Crystal record: Ag2Li2Ta3NbO12 (R3)

This crystal was derived from NaLiTa2O6 (R3; itself made from LiNbO3 by substitution) by replacing 25% of the Ta by Nb in an ordered pattern, then replacing Na by Ag.

We optimised the atoms and lattice with plane-wave PBEsol in VASP, keeping the symmetry. We then ran the hybrid HSE06@PBE (GPAW) on the result. For comparison we relaxed it with the machine-learned potential SevenNet-0.

Computing times, on virtual CPUs of a shared server
Method | k-points | One run
PBEsol (VASP) | 4×4×4 | not given
HSE06@PBE (GPAW) | 3×3×3 | 15 min on 8 CPUs
SevenNet-0 | n/a | under 1 s on 1 CPU
One run is the wall time to compute the 20-atom cell from scratch, at fixed geometry with those k-points, plus any analysis of its bands, orbitals and charges, which differs between methods.

The HSE06@PBE k-mesh misses a band edge, which was reached by a step of 0.36 eV along the PBEsol bands.

{"space_group": "R3 (No. 146, hexagonal axes)", "abc_angstrom": [5.34, 5.34, 27.727], "angles": [90, 90, 120], "sites": [["Li", "3a", 0, 0, 0.6429], ["Li", "3a", 0, 0, 0.1414], ["O", "9b", 0.3435, 0.2458, 0.034], ["O", "9b", 0.2363, 0.3244, 0.2008], ["O", "9b", 0.0012, 0.3899, 0.1191], ["O", "9b", 0.3352, 0.0582, 0.2856], ["Ag", "3a", 0, 0, 0.8724], ["Ag", "3a", 0, 0, 0.3736], ["Nb", "3a", 0, 0, 0.4974], ["Ta", "3a", 0, 0, 0.997], ["Ta", "3a", 0, 0, 0.7502], ["Ta", "3a", 0, 0, 0.2501]]}

At 0 K, SevenNet-0 finds no imaginary vibration in a supercell of 80 atoms.

Property | PBEsol | HSE06@PBE | SevenNet-0
Band gap (eV) | 2.04 | 4.08 | n/a
Formation energy (eV/atom) | −2.373 | n/a | −2.307
Volume per atom (Å³) | 11.41 | n/a | 11.99
Bulk modulus (GPa) | n/a | n/a | 104

In PBEsol the gap is nearly direct; the valence edge is mainly Ag d and O p; the conduction edge is mainly Ta d and Nb d.